Relaxed structures: Nb2TiVO8

A uniaxial stress strained Nb2TiVO8 along [001]. Positive strain is tensile. Indices refer to the conventional cell of the ordered crystal (Cm). The atoms and the rest of the lattice relaxed, so that the only stress is the imposed one.

Nb2TiVO8 (Cm), spin-polarized, relaxed in LDA:
{"group": "Cm", "cell": {"a": 12.27, "b": 3.852, "c": 6.527, "beta": 107.19}, "sites": [["Nb", "2a", 0.2933, 0, 0.6954], ["Nb", "2a", 0.4024, 0, 0.2937], ["O", "2a", 0.0591, 0.5, 0.3607], ["O", "2a", 0.1288, 0, 0.6881], ["O", "2a", 0.1444, 0.5, 0.0083], ["O", "2a", 0.2377, 0, 0.3466], ["O", "2a", 0.2599, 0.5, 0.6552], ["O", "2a", 0.3609, 0, 0.9905], ["O", "2a", 0.3667, 0.5, 0.302], ["O", "2a", 0.4413, 0, 0.6371], ["Ti", "2a", 0.1039, 0.5, 0.7264], ["V", "2a", 0.2015, 0.5, 0.296]]}

Nb2TiVO8 (Cm), -0.75% uniaxial strain along [001], spin-polarized, relaxed in LDA:
{"group": "Cm", "cell": {"a": 12.285, "b": 3.858, "c": 6.477, "beta": 106.8}, "sites": [["Nb", "2a", 0.292, 0, 0.6943], ["Nb", "2a", 0.4033, 0, 0.2946], ["O", "2a", 0.0596, 0.5, 0.3597], ["O", "2a", 0.128, 0, 0.6876], ["O", "2a", 0.1451, 0.5, 0.0085], ["O", "2a", 0.2381, 0, 0.3451], ["O", "2a", 0.2592, 0.5, 0.6552], ["O", "2a", 0.3604, 0, 0.9903], ["O", "2a", 0.3677, 0.5, 0.3035], ["O", "2a", 0.4409, 0, 0.6384], ["Ti", "2a", 0.1031, 0.5, 0.7255], ["V", "2a", 0.2027, 0.5, 0.2973]]}

Nb2TiVO8 (Cm), +0.75% uniaxial strain along [001], spin-polarized, relaxed in LDA:
{"group": "Cm", "cell": {"a": 12.26, "b": 3.845, "c": 6.575, "beta": 107.56}, "sites": [["Nb", "2a", 0.2948, 0, 0.6966], ["Nb", "2a", 0.4016, 0, 0.293], ["O", "2a", 0.0586, 0.5, 0.3612], ["O", "2a", 0.1296, 0, 0.6884], ["O", "2a", 0.1439, 0.5, 0.0078], ["O", "2a", 0.2373, 0, 0.3479], ["O", "2a", 0.2603, 0.5, 0.6551], ["O", "2a", 0.3614, 0, 0.9909], ["O", "2a", 0.3656, 0.5, 0.301], ["O", "2a", 0.4417, 0, 0.6361], ["Ti", "2a", 0.1048, 0.5, 0.7273], ["V", "2a", 0.2004, 0.5, 0.2948]]}

Nb2TiVO8 (Cm), +1.5% uniaxial strain along [001], spin-polarized, relaxed in LDA:
{"group": "Cm", "cell": {"a": 12.243, "b": 3.84, "c": 6.624, "beta": 107.92}, "sites": [["Nb", "2a", 0.296, 0, 0.6979], ["Nb", "2a", 0.4007, 0, 0.2921], ["O", "2a", 0.0583, 0.5, 0.3625], ["O", "2a", 0.1303, 0, 0.6889], ["O", "2a", 0.1435, 0.5, 0.0073], ["O", "2a", 0.237, 0, 0.3492], ["O", "2a", 0.261, 0.5, 0.6554], ["O", "2a", 0.362, 0, 0.9911], ["O", "2a", 0.3646, 0.5, 0.2995], ["O", "2a", 0.4419, 0, 0.6347], ["Ti", "2a", 0.1055, 0.5, 0.728], ["V", "2a", 0.1993, 0.5, 0.2934]]}

Nb2TiVO8 (Cm), +1.5% uniaxial strain along [001], other dimensions held, spin-polarized, relaxed in LDA:
{"group": "Cm", "cell": {"a": 12.286, "b": 3.851, "c": 6.625, "beta": 107.42}, "sites": [["Nb", "2a", 0.2956, 0, 0.6984], ["Nb", "2a", 0.4013, 0, 0.2923], ["O", "2a", 0.058, 0.5, 0.3608], ["O", "2a", 0.1305, 0, 0.6894], ["O", "2a", 0.1437, 0.5, 0.0072], ["O", "2a", 0.2381, 0, 0.3504], ["O", "2a", 0.2603, 0.5, 0.6554], ["O", "2a", 0.361, 0, 0.9908], ["O", "2a", 0.3649, 0.5, 0.299], ["O", "2a", 0.4418, 0, 0.6349], ["Ti", "2a", 0.105, 0.5, 0.7283], ["V", "2a", 0.1998, 0.5, 0.2931]]}
